Crystal record: Be3CoFe8O16 (P-4m2)

The starting structure is that of MnZn3Fe8O16 (P-4m2), with Mn replaced by Co, and Zn replaced by Be.

VASP relaxed the atoms and the lattice in PBE+U, with PBE PAW potentials (Be, O, Fe_pv, Co), a 520 eV cutoff, Gaussian smearing of 0.05 eV, U = 5.3 eV on Fe d, U = 3.32 eV on Co d and 4×4×3 k-points along the computed cell's own vectors. r2SCAN was run once at that geometry, with no U, from the same starting spins. The spins are collinear and spin–orbit coupling is left out, so no moment has an orbital part. An atom's moment is the part within a sphere round it, so the atoms' moments needn't add up to the cell's. In a test, such moments on V to Ni lay typically 0.2 to 0.4 μB from measured ordered moments. In a test, a search of spin orders like the one below ended with antiparallel spins for three in four known antiferromagnets, and with parallel ones for seven in eight ferromagnets.

Computing times, on virtual CPUs of a shared Intel Xeon server
Method | k-points | Work | Runs | Total CPU time
PBE+U (VASP) | 4×4×3 | 1 cell of 28 atoms, relaxed | 12 | 5.5 h
r2SCAN (VASP) | 4×4×3 | 1 cell of 28 atoms, fixed geometry | 1 | 54 min
A total includes any relaxation, mostly from another method's geometry, and further runs for band edges, spin states, other properties or references, whose cells and meshes can differ.

The PBE+U formation energy is against the pure elements, each relaxed by the same method but with no U on Fe or Co. It includes the fitted corrections of Wang et al. (2021) that the Materials Project uses: −0.687 eV for each O, −2.256 eV for each Fe and −1.638 eV for each Co. In a test on known compounds, such values lay typically 0.05 eV per atom from measured enthalpies, and over 0.18 in one case of ten. It doesn't show whether the crystal is stable against other compounds.

Property | Method and value
Net spin moment of the 28-atom cell | PBE+U gives 37.00 μB, r2SCAN gives 36.80 μB
Formation energy | PBE+U gives −1.876 eV/atom
Volume | PBE+U gives 9.95 Å³ per atom

In PBE+U the state given has antiparallel spins that don't cancel, and a gap at the computed k-points. Its spins started with sizes of 5 μB on Fe and 0.6 μB on Co. The crystal was first relaxed from a start with parallel spins, and two other patterns of signs were then tried at that geometry. The lower lay 38 meV per atom of Co or Fe below the first state, so it was relaxed in its turn and is the one given. The first had parallel spins, with a net moment of 43.00 μB for this cell. An order that wasn't tried may lie lower. The relaxation kept the symmetry of the atoms and their starting spins. Any distortions of under 0.02 Å were then averaged out.

The crystal is tetragonal (P-4m2). Its 28-atom cell in fractional coordinates:
a, b, c = 5.815, 5.815, 8.237 Å; α, β, γ = 90°, 90°, 90°
Be 0 0 0.5
Be 0.5 0 0.7513
Be 0 0.5 0.2487
O 0.5 0.25 0.6274
O 0 0.7465 0.1239
O 0.25 0.5 0.3726
O 0.7465 0 0.8761
O 0.75 0.5 0.3726
O 0.2535 0 0.8761
O 0.5 0.75 0.6274
O 0 0.2535 0.1239
O 0.5 0.23 0.14
O 0 0.7542 0.6197
O 0.7542 0 0.3803
O 0.23 0.5 0.86
O 0.2458 0 0.3803
O 0.77 0.5 0.86
O 0.5 0.77 0.14
O 0 0.2458 0.6197
Fe 0.5 0.7541 0.3815
Fe 0 0.2449 0.8686
Fe 0.2449 0 0.1314
Fe 0.7541 0.5 0.6185
Fe 0.7551 0 0.1314
Fe 0.2459 0.5 0.6185
Fe 0.5 0.2459 0.3815
Fe 0 0.7551 0.8686
Co 0.5 0.5 0

Spin moments in μB, in the same order of atoms:
PBE+U: 0.04 0.04 0.04 0.28 0.26 0.28 0.26 0.28 0.26 0.28 0.26 0.24 0.28 0.28 0.24 0.28 0.24 0.24 0.28 4.27 4.28 4.28 4.27 4.28 4.27 4.27 4.28 −2.56
r2SCAN: 0.04 0.03 0.03 0.35 0.33 0.35 0.33 0.35 0.33 0.35 0.33 0.28 0.36 0.36 0.28 0.36 0.28 0.28 0.36 4.10 4.10 4.10 4.10 4.10 4.10 4.10 4.10 −2.46